Hg2Al3GaSe4 (Cm)

This crystal was built from HgGa2Se2 (C2/m) by replacing 75% of the Ga by Al in an ordered pattern.

Method
PBEsol: plane-wave DFT (our DFT code), gave the structure
G0W0@PBEsol: many-body GW (VASP), at the PBEsol geometry

Computing times, on virtual CPUs of a shared AMD EPYC server
Method | k-points | One run
PBEsol (our DFT code) | 6×4×6 | 1.7 min on 1 CPU
r2SCAN (our DFT code) | 6×4×6 | 72 s on 1 CPU
mTASK (VASP) | 6×4×6 | not given
HSE06 (our DFT code) | 4×2×4 | 1.8 min on 2 CPUs
DD-RSH-CAM (our DFT code) | 4×2×4 | 80 s on 2 CPUs
G0W0@PBEsol (VASP) | 4×2×4 | not given
evGW@r2SCAN (VASP) | 3×2×3 | not given
One run is the wall time to compute the 10-atom cell from scratch, at fixed geometry with those k-points, plus any analysis of its bands, orbitals and charges, which differs between methods. One run of DD-RSH-CAM (our DFT code) leaves out the run for its permittivity.

The G0W0@PBEsol gap is rough, as its basis and k-mesh aren't fully converged. Spin-orbit coupling is left out of the properties listed below, though the crystal holds Hg.

Properties
Method | Band gap (eV) | Formation energy (eV/atom) | Volume per atom (Å³) | Harmonic-mean hole mass (m_e)
PBEsol | 1.18 | −0.459 | 26.68 | 0.51
G0W0@PBEsol | 1.93 | n/a | n/a | n/a

In PBEsol the gap is indirect; the valence edge is mainly Se p. evGW@r2SCAN tends to overestimate gaps. The self-consistent evGW@r2SCAN in the program VASP gives a band gap of 2.27 eV. r2SCAN in our DFT code disagrees on the formation energy, giving −0.614 eV/atom. mTASK in the program VASP disagrees on the band gap, giving 2.55 eV.

Stability
At 0 K, PBEsol finds a vibration that is very soft or unstable. Its PBEsol energy of mixing from HgGa2Se2 and HgAl2Se2 in the C2/m structure is −5 meV/atom.

Structure
{"space_group": "Cm (No. 8)", "abc_angstrom": [22.33, 3.72, 6.453], "angles": [90, 95.53, 90], "sites": [["Al", "2a", 0.1944, 0, 0.7346], ["Al", "2a", 0.6921, 0, 0.2271], ["Al", "2a", 0.3097, 0, 0.7705], ["Ga", "2a", 0.8041, 0, 0.2649], ["Se", "2a", 0.3602, 0, 0.122], ["Se", "2a", 0.8605, 0, 0.616], ["Se", "2a", 0.1417, 0, 0.3815], ["Se", "2a", 0.6396, 0, 0.8785], ["Hg", "2a", 0.9973, 0, 0.0425], ["Hg", "2a", 0.5003, 0, 0.4624]]}